Relaxed structures: WAs2

Biaxial strain was applied to WAs2 in the (100) plane. Positive strain is tensile. The atoms and the rest of the lattice relaxed, so that the only stress is the imposed one.

WAs2 (C2/m), relaxed in LDA (GPAW):
{"group": "C2/m", "cell": {"a": 9.008, "b": 3.285, "c": 7.616, "beta": 119.19}, "sites": [["As", "4i", 0.0973, 0.5, 0.891], ["As", "4i", 0.1456, 0, 0.5326], ["W", "4i", 0.1522, 0, 0.2002]]}

WAs2 (C2/m), relaxed in SCAN (VASP):
{"group": "C2/m", "cell": {"a": 9.01, "b": 3.305, "c": 7.677, "beta": 119.46}, "sites": [["As", "4i", 0.0972, 0.5, 0.8924], ["As", "4i", 0.1453, 0, 0.5316], ["W", "4i", 0.1526, 0, 0.2019]]}

WAs2 (C2/m), -1.2% biaxial strain in the (100) plane, relaxed in r2SCAN (VASP):
{"group": "C2/m", "cell": {"a": 9.107, "b": 3.311, "c": 7.621, "beta": 118.82}, "sites": [["As", "4i", 0.097, 0.5, 0.8924], ["As", "4i", 0.1452, 0, 0.5331], ["W", "4i", 0.1523, 0, 0.2006]]}

WAs2 (C2/m), -1.2% biaxial strain in the (100) plane, relaxed in PBEsol (VASP):
{"group": "C2/m", "cell": {"a": 9.1, "b": 3.265, "c": 7.576, "beta": 118.53}, "sites": [["As", "4i", 0.0979, 0.5, 0.8901], ["As", "4i", 0.1457, 0, 0.534], ["W", "4i", 0.151, 0, 0.1993]]}

WAs2 (C2/m), -1.2% biaxial strain in the (100) plane, relaxed in LDA (GPAW):
{"group": "C2/m", "cell": {"a": 9.033, "b": 3.246, "c": 7.522, "beta": 118.53}, "sites": [["As", "4i", 0.0979, 0.5, 0.8902], ["As", "4i", 0.1457, 0, 0.5342], ["W", "4i", 0.1512, 0, 0.1993]]}

WAs2 (C2/m), +1.2% biaxial strain in the (100) plane, relaxed in r2SCAN (VASP):
{"group": "C2/m", "cell": {"a": 9.057, "b": 3.391, "c": 7.806, "beta": 119.99}, "sites": [["As", "4i", 0.0957, 0.5, 0.8929], ["As", "4i", 0.1455, 0, 0.5311], ["W", "4i", 0.1533, 0, 0.2023]]}

WAs2 (C2/m), +1.2% biaxial strain in the (100) plane, relaxed in PBEsol (VASP):
{"group": "C2/m", "cell": {"a": 9.046, "b": 3.345, "c": 7.76, "beta": 119.74}, "sites": [["As", "4i", 0.0968, 0.5, 0.8914], ["As", "4i", 0.1458, 0, 0.5314], ["W", "4i", 0.1528, 0, 0.2011]]}

WAs2 (C2/m), +1.2% biaxial strain in the (100) plane, relaxed in LDA (GPAW):
{"group": "C2/m", "cell": {"a": 8.978, "b": 3.325, "c": 7.705, "beta": 119.75}, "sites": [["As", "4i", 0.0968, 0.5, 0.8914], ["As", "4i", 0.1458, 0, 0.5315], ["W", "4i", 0.1529, 0, 0.2011]]}

WAs2 (C2/m), +2.4% biaxial strain in the (100) plane, relaxed in r2SCAN (VASP):
{"group": "C2/m", "cell": {"a": 9.042, "b": 3.431, "c": 7.899, "beta": 120.55}, "sites": [["As", "4i", 0.0951, 0.5, 0.893], ["As", "4i", 0.1459, 0, 0.5306], ["W", "4i", 0.1536, 0, 0.2029]]}

WAs2 (C2/m), +2.4% biaxial strain in the (100) plane, relaxed in PBEsol (VASP):
{"group": "C2/m", "cell": {"a": 9.023, "b": 3.384, "c": 7.852, "beta": 120.32}, "sites": [["As", "4i", 0.0962, 0.5, 0.8917], ["As", "4i", 0.146, 0, 0.5304], ["W", "4i", 0.1534, 0, 0.2019]]}

WAs2 (C2/m), +2.4% biaxial strain in the (100) plane, relaxed in LDA (GPAW):
{"group": "C2/m", "cell": {"a": 8.956, "b": 3.364, "c": 7.796, "beta": 120.33}, "sites": [["As", "4i", 0.0961, 0.5, 0.8917], ["As", "4i", 0.1461, 0, 0.5306], ["W", "4i", 0.1535, 0, 0.2019]]}

WAs2 (C2/m), +2.4% biaxial strain in the (100) plane, relaxed in SCAN (VASP):
{"group": "C2/m", "cell": {"a": 8.974, "b": 3.385, "c": 7.859, "beta": 120.6}, "sites": [["As", "4i", 0.0961, 0.5, 0.893], ["As", "4i", 0.146, 0, 0.53], ["W", "4i", 0.1534, 0, 0.2033]]}

WAs2 (C2/m), +2.4% biaxial strain in the (100) plane, other dimensions held, relaxed in r2SCAN (VASP):
{"group": "C2/m", "cell": {"a": 9.133, "b": 3.431, "c": 7.9, "beta": 120.01}, "sites": [["As", "4i", 0.0949, 0.5, 0.8937], ["As", "4i", 0.1465, 0, 0.5318], ["W", "4i", 0.1527, 0, 0.2024]]}

WAs2 (C2/m), +2.4% biaxial strain in the (100) plane, other dimensions held, relaxed in PBEsol (VASP):
{"group": "C2/m", "cell": {"a": 9.125, "b": 3.384, "c": 7.853, "beta": 119.74}, "sites": [["As", "4i", 0.0963, 0.5, 0.8925], ["As", "4i", 0.1469, 0, 0.5321], ["W", "4i", 0.1522, 0, 0.2012]]}

WAs2 (C2/m), +2.4% biaxial strain in the (100) plane, other dimensions held, relaxed in LDA (GPAW):
{"group": "C2/m", "cell": {"a": 9.058, "b": 3.364, "c": 7.798, "beta": 119.74}, "sites": [["As", "4i", 0.0962, 0.5, 0.8926], ["As", "4i", 0.1469, 0, 0.5323], ["W", "4i", 0.1523, 0, 0.2012]]}
